Relaxed structures: NiAu2Sn4

In NiAu2Sn4, every Ni atom was replaced by Co or Cu. Each began in the structure of NiAu2Sn4, and the atoms and the lattice relaxed within its symmetry.

NiAu2Sn4 (C2/m), relaxed in PBEsol (VASP):
{"group": "C2/m", "cell": {"a": 12.693, "b": 4.092, "c": 6.792, "beta": 121.89}, "sites": [["Au", "4i", 0.2467, 0.5, 0.7394], ["Ni", "2a", 0, 0, 0], ["Sn", "4i", 0.1033, 0, 0.4487], ["Sn", "4i", 0.1096, 0.5, 0.9457]]}

CoAu2Sn4 (C2/m), relaxed in PBEsol (VASP):
{"group": "C2/m", "cell": {"a": 12.788, "b": 4.058, "c": 6.663, "beta": 121.12}, "sites": [["Au", "4i", 0.2476, 0.5, 0.7426], ["Co", "2a", 0, 0, 0], ["Sn", "4i", 0.1023, 0, 0.4481], ["Sn", "4i", 0.1079, 0.5, 0.9472]]}
